Relaxed structures: Co5CuGa4

Films of Co5CuGa4 with (110) faces were cut to different thicknesses. Each has the bulk's composition, and bare surfaces. The in-plane lattice was held at the bulk's, and all atoms relaxed.

The (110) surface of Co5CuGa4 (P4/mmm), 4.0 Å film, spin-polarized, relaxed in PBEsol:
20
Lattice="14.0139 0 0 0 4.0177 0 0 0 15.0088" pbc="T T F"
Ga 3.909 0 6.051
Ga 10.105 0 6.051
Ga 1.299 0 6.153
Ga 12.715 0 6.153
Cu 7.007 0 6.739
Co 0 2.009 6.688
Co 2.622 2.009 6.673
Co 11.392 2.009 6.673
Co 5.089 2.009 6.869
Co 8.925 2.009 6.869
Co 5.089 0 8.14
Co 8.925 0 8.14
Co 0 0 8.32
Co 2.622 0 8.335
Co 11.392 0 8.335
Cu 7.007 2.009 8.27
Ga 1.299 2.009 8.856
Ga 12.715 2.009 8.856
Ga 3.909 2.009 8.958
Ga 10.105 2.009 8.958

The (110) surface of Co5CuGa4 (P4/mmm), 4.0 Å film, spin-polarized, relaxed in r2SCAN (doubtful):
20
Lattice="13.9031 0 0 0 4.069 0 0 0 15.0088" pbc="T T F"
Ga 1.286 0 6.013
Ga 3.883 0 5.962
Ga 10.02 0 5.962
Ga 12.617 0 6.013
Co 0 2.034 6.638
Co 2.504 2.034 6.655
Co 11.399 2.034 6.655
Cu 6.952 0 6.812
Co 4.923 2.034 6.844
Co 8.98 2.034 6.844
Co 4.923 0 8.165
Co 8.98 0 8.165
Cu 6.952 2.034 8.197
Co 0 0 8.371
Co 2.504 0 8.354
Co 11.399 0 8.354
Ga 1.286 2.034 8.995
Ga 3.883 2.034 9.047
Ga 10.02 2.034 9.047
Ga 12.617 2.034 8.995

The (110) surface of Co5CuGa4 (P4/mmm), 6.0 Å film, spin-polarized, relaxed in PBEsol:
30
Lattice="14.0139 0 0 0 4.0177 0 0 0 17.0176" pbc="T T F"
Ga 1.396 0 6.33
Ga 4.224 0 6.311
Ga 9.79 0 6.311
Ga 12.618 0 6.33
Cu 7.007 0 6.542
Co 0 2.009 6.592
Co 2.794 2.009 6.569
Co 5.571 2.009 6.621
Co 8.442 2.009 6.621
Co 11.22 2.009 6.569
Co 0 0 8.509
Co 2.802 0 8.509
Co 5.579 0 8.509
Co 8.435 0 8.509
Co 11.212 0 8.509
Ga 1.4 2.009 8.509
Ga 4.167 2.009 8.509
Cu 7.007 2.009 8.509
Ga 9.847 2.009 8.509
Ga 12.614 2.009 8.509
Co 0 2.009 10.425
Co 2.794 2.009 10.449
Co 5.571 2.009 10.396
Co 8.442 2.009 10.396
Co 11.22 2.009 10.449
Cu 7.007 0 10.476
Ga 1.396 0 10.688
Ga 4.224 0 10.707
Ga 9.79 0 10.707
Ga 12.618 0 10.688

The (110) surface of Co5CuGa4 (P4/mmm), 6.0 Å film, spin-polarized, relaxed in r2SCAN (doubtful):
30
Lattice="13.9031 0 0 0 4.069 0 0 0 17.0176" pbc="T T F"
Ga 1.389 0 6.341
Ga 4.183 0 6.295
Ga 9.72 0 6.295
Ga 12.514 0 6.341
Cu 6.952 0 6.495
Co 0 2.034 6.488
Co 2.755 2.034 6.471
Co 11.148 2.034 6.471
Co 5.536 2.034 6.574
Co 8.367 2.034 6.574
Co 0 0 8.509
Co 2.768 0 8.509
Co 5.522 0 8.509
Co 8.381 0 8.509
Co 11.135 0 8.509
Ga 1.37 2.034 8.509
Ga 4.08 2.034 8.509
Cu 6.952 2.034 8.509
Ga 9.823 2.034 8.509
Ga 12.533 2.034 8.509
Co 5.536 2.034 10.444
Co 8.367 2.034 10.444
Cu 6.952 0 10.522
Co 0 2.034 10.53
Co 2.755 2.034 10.546
Co 11.148 2.034 10.546
Ga 1.389 0 10.676
Ga 4.183 0 10.722
Ga 9.72 0 10.722
Ga 12.514 0 10.676

The (110) surface of Co5CuGa4 (P4/mmm), 8.0 Å film, spin-polarized, relaxed in PBEsol:
40
Lattice="14.0139 0 0 0 4.0177 0 0 0 19.0264" pbc="T T F"
Ga 1.404 0 6.295
Ga 4.216 0 6.257
Cu 7.007 0 6.35
Ga 9.798 0 6.257
Ga 12.61 0 6.295
Co 0 2.009 6.614
Co 2.821 2.009 6.618
Co 11.193 2.009 6.618
Co 5.609 2.009 6.697
Co 8.405 2.009 6.697
Co 5.618 0 8.305
Co 8.396 0 8.305
Co 0 0 8.498
Co 2.809 0 8.477
Co 11.205 0 8.477
Ga 1.409 2.009 8.535
Ga 12.605 2.009 8.535
Ga 4.234 2.009 8.604
Ga 9.78 2.009 8.604
Cu 7.007 2.009 8.681
Cu 7.007 0 10.345
Ga 4.234 0 10.423
Ga 9.78 0 10.423
Ga 1.409 0 10.492
Ga 12.605 0 10.492
Co 0 2.009 10.529
Co 2.809 2.009 10.549
Co 11.205 2.009 10.549
Co 5.618 2.009 10.721
Co 8.396 2.009 10.721
Co 5.609 0 12.329
Co 8.405 0 12.329
Co 0 0 12.413
Co 2.821 0 12.408
Co 11.193 0 12.408
Ga 1.404 2.009 12.731
Cu 7.007 2.009 12.676
Ga 12.61 2.009 12.731
Ga 4.216 2.009 12.769
Ga 9.798 2.009 12.769
